Crystal record: LaYC2I2 (Cm)

The starting structure is that of YCI (C2/m), with half of the Y replaced by La in one ordered arrangement.

We optimised the atoms and lattice with plane-wave PBE+D3(BJ) in GPAW, keeping the symmetry.

Computing times, on virtual CPUs of a shared server
Method | k-points | One run
PBE+D3(BJ) (GPAW) | 10×10×4 | 5.7 min on 8 CPUs
One run is the wall time to compute the 6-atom cell from scratch, at fixed geometry with those k-points, plus any analysis of its bands, orbitals and charges, which differs between methods.

The density of states is a broadened average over interpolated bands, and can be 20% or more from the value at the Fermi level itself. The formation energy's elemental references include diamond-cubic C and the I2 molecule. The k-mesh alone can make changes of about 3% in the density of states, so its trend here is hardly resolved.

The crystal is monoclinic, Cm (No. 8), with a = 7.388 Å, b = 3.969 Å, c = 10.546 Å, β = 93.5°. Its sites are C 2a (0.577, 0, 0.9819), 2a (0.425, 0, 0.0414); Y 2a (0.145, 0, 0.1354); I 2a (0.171, 0, 0.6497), 2a (0.826, 0, 0.3305); La 2a (0.857, 0, 0.8611).

Method | Formation energy (eV/atom) | Volume per atom (Å³) | Density of states at E_F (states/eV per atom)
PBE+D3(BJ) | −1.094 | 25.72 | 0.30

It has no band gap in PBE+D3(BJ), and the states at the Fermi level are mainly Y d, C p and La d.